Relaxed structures: VFe4Ga3

One point defect at a time was put into VFe4Ga3: Ga-on-Fe antisite; Ga vacancy (site 2 of 2). The perfect cell has 32 atoms. Its lattice was held, and the atoms relaxed.

VFe4Ga3 (I4/mmm), spin-polarized, relaxed in r2SCAN (doubtful):
{"group": "I4/mmm", "cell": {"a": 4.318, "c": 10.915}, "sites": [["Fe", "8g", 0, 0.5, 0.1276], ["Ga", "2b", 0, 0, 0.5], ["Ga", "4e", 0, 0, 0.2471], ["V", "2a", 0, 0, 0]]}

A neutral Ga-on-Fe antisite in VFe4Ga3 (I4/mmm), 32-atom cell, spin-polarized, relaxed in PBEsol:
32
Lattice="-4.0142 4.0142 0 -4.0142 -4.0142 0 0 4.0142 11.3298" pbc="T T T"
Ga -4.014 -2.007 1.389
Fe -6.021 0 1.403
Fe -2.007 0 1.403
Fe -4.014 2.007 1.408
Ga -4.014 0.072 2.873
Ga -5.938 2.007 2.92
Ga -2.091 2.007 2.92
Ga -4.014 3.942 2.873
Fe -4.014 -2.007 4.198
Fe -6.021 0 4.264
Fe -2.007 0 4.264
Fe -4.014 2.007 4.353
Ga -4.014 -0.031 5.676
V -6.031 2.007 5.692
V -1.998 2.007 5.692
Ga -4.014 4.045 5.676
Fe -4.014 2.007 7.058
Fe -6.021 4.014 7.075
Fe -2.007 4.014 7.075
Fe -4.014 6.021 7.108
Ga -4.014 0.03 8.495
Ga -5.995 2.007 8.46
Ga -2.034 2.007 8.46
Ga -4.014 3.984 8.495
Fe -6.021 4.014 9.911
Fe -2.007 4.014 9.911
Fe -4.014 6.021 9.852
Fe -4.014 2.007 9.984
V -4.014 4.095 11.247
V -4.014 7.948 11.247
Ga -5.949 6.021 11.279
Ga -2.079 6.021 11.279

A neutral Ga-on-Fe antisite in VFe4Ga3 (I4/mmm), 32-atom cell, spin-polarized, relaxed in r2SCAN (doubtful):
32
Lattice="-4.318 4.318 0 -4.318 -4.318 0 0 4.318 10.9146" pbc="T T T"
Ga -4.318 -2.159 1.312
Fe -6.477 0 1.392
Fe -2.159 0 1.392
Fe -4.318 2.159 1.396
Ga -4.318 0.084 2.731
Ga -4.318 4.234 2.731
Ga -6.36 2.159 2.821
Ga -2.276 2.159 2.821
Fe -4.318 -2.159 3.958
Fe -6.477 0 4.07
Fe -2.159 0 4.07
Fe -4.318 2.159 4.312
Ga -4.318 -0.078 5.464
V -6.572 2.159 5.465
V -2.064 2.159 5.465
Ga -4.318 4.396 5.464
Fe -4.318 2.159 6.784
Fe -6.477 4.318 6.846
Fe -2.159 4.318 6.846
Fe -4.318 6.477 6.924
Ga -6.439 2.159 8.141
Ga -2.197 2.159 8.141
Ga -4.318 0.048 8.206
Ga -4.318 4.27 8.206
Fe -4.318 6.477 9.379
Fe -6.477 4.318 9.512
Fe -2.159 4.318 9.512
Fe -4.318 2.159 9.616
V -4.318 4.414 10.875
Ga -6.337 6.477 10.869
Ga -2.299 6.477 10.869
V -4.318 8.54 10.875

A neutral Ga vacancy (site 2 of 2) in VFe4Ga3 (I4/mmm), 32-atom cell, spin-polarized, relaxed in PBEsol:
{"group": "I4mm", "cell": {"a": 5.677, "c": 22.66}, "sites": [["Fe", "8c", 0.2243, 0.2243, 0.566], ["Fe", "8c", 0.2474, 0.2474, 0.686], ["Fe", "8c", 0.2478, 0.2478, 0.9389], ["Fe", "8c", 0.2496, 0.2496, 0.8111], ["Ga", "2a", 0, 0, 0.1203], ["Ga", "2a", 0, 0, 0.2487], ["Ga", "2a", 0, 0, 0.3747], ["Ga", "2a", 0, 0, 0.748], ["Ga", "2a", 0, 0, 0.8749], ["Ga", "4b", 0, 0.5, 0.0005], ["Ga", "4b", 0, 0.5, 0.1281], ["Ga", "4b", 0, 0.5, 0.3737], ["V", "2a", 0, 0, 0.4946], ["V", "2a", 0, 0, 0.9999], ["V", "4b", 0, 0.5, 0.2508]]}

A neutral Ga vacancy (site 2 of 2) in VFe4Ga3 (I4/mmm), 32-atom cell, spin-polarized, relaxed in r2SCAN (doubtful):
{"group": "I4mm", "cell": {"a": 6.107, "c": 21.829}, "sites": [["Fe", "8c", 0.2233, 0.2233, 0.5671], ["Fe", "8c", 0.2439, 0.2439, 0.6863], ["Fe", "8c", 0.2481, 0.2481, 0.9357], ["Fe", "8c", 0.2498, 0.2498, 0.8131], ["Ga", "2a", 0, 0, 0.1216], ["Ga", "2a", 0, 0, 0.2489], ["Ga", "2a", 0, 0, 0.3754], ["Ga", "2a", 0, 0, 0.748], ["Ga", "2a", 0, 0, 0.8752], ["Ga", "4b", 0, 0.5, 0.0001], ["Ga", "4b", 0, 0.5, 0.1277], ["Ga", "4b", 0, 0.5, 0.3731], ["V", "2a", 0, 0, 0.497], ["V", "2a", 0, 0, 0.9998], ["V", "4b", 0, 0.5, 0.2498]]}
